Relaxed structures: GaAl2N3

One point defect at a time was put into GaAl2N3: N vacancy (site 6 of 6); Ga vacancy (site 2 of 2); H interstitial. The perfect cell has 24 atoms. Its lattice was held, and the atoms relaxed.

GaAl2N3 (Cm), relaxed in PBE (VASP):
{"group": "Cm", "cell": {"a": 16.4, "b": 3.157, "c": 5.103, "beta": 90.03}, "sites": [["Al", "2a", 0.0548, 0.5, 0.4996], ["Al", "2a", 0.2222, 0, 0.5004], ["Al", "2a", 0.3897, 0.5, 0.4993], ["Al", "2a", 0.4442, 0, 0.9998], ["Ga", "2a", 0.11, 0, 0.0014], ["Ga", "2a", 0.279, 0.5, 0.002], ["N", "2a", 0.0524, 0.5, 0.8733], ["N", "2a", 0.1109, 0, 0.3893], ["N", "2a", 0.2221, 0, 0.8729], ["N", "2a", 0.2781, 0.5, 0.3898], ["N", "2a", 0.3922, 0.5, 0.8757], ["N", "2a", 0.4442, 0, 0.3765]]}

A neutral N vacancy (site 6 of 6) in GaAl2N3 (Cm), 24-atom cell, spin-polarized, relaxed in PBE (VASP):
23
Lattice="-0.0014 3.157 5.1027 0.0014 3.157 -5.1027 -8.1999 -1.5785 0.0023" pbc="T T T"
N -3.638 3.161 -3.117
Al -4.554 1.58 -2.556
Al -7.299 3.168 -2.55
Al -1.796 3.156 -2.549
N -7.33 -0.003 -0.652
N -4.554 1.579 -0.663
N -7.33 3.161 -0.652
N -1.769 3.157 -0.633
N -4.567 4.736 -0.638
Ga -3.628 -0.004 0.004
Ga -6.395 1.579 -0.027
Al -0.907 1.575 -0.008
Ga -3.628 3.161 0.002
Al -0.906 4.738 -0.008
Ga -6.402 4.736 0.152
N -0.916 1.579 1.914
N -0.916 4.733 1.914
N -6.376 1.578 1.958
N -3.648 3.153 1.984
Al -1.814 3.157 2.547
Al -4.574 1.577 2.564
Al -7.301 3.145 2.552
N -1.771 3.157 4.462

A neutral H interstitial in GaAl2N3 (Cm), 24-atom cell, spin-polarized, relaxed in PBE (VASP):
25
Lattice="-0.0014 3.157 5.1027 0.0014 3.157 -5.1027 -8.1999 -1.5785 0.0023" pbc="T T T"
H -3.421 3.145 -3.729
N -6.407 1.581 -3.089
N -3.635 3.158 -2.666
Al -4.618 1.563 -2.489
Al -7.317 3.157 -2.51
Al -1.755 3.159 -2.415
N -7.35 0.006 -0.625
N -4.618 1.588 -0.615
N -7.343 3.152 -0.612
N -4.623 4.723 -0.622
N -1.747 3.158 -0.513
Ga -3.558 -0.003 -0.335
Al -0.914 1.546 0.018
Ga -6.426 1.57 0.046
Ga -3.653 3.158 0.015
Ga -6.426 4.745 0.043
Al -0.912 4.771 0.018
N -0.919 1.535 1.926
N -0.924 4.782 1.925
N -6.418 1.578 2.015
N -3.67 3.157 2.03
Al -1.78 3.158 2.451
Al -4.624 1.594 2.608
Al -7.326 3.159 2.578
N -1.653 3.158 4.32
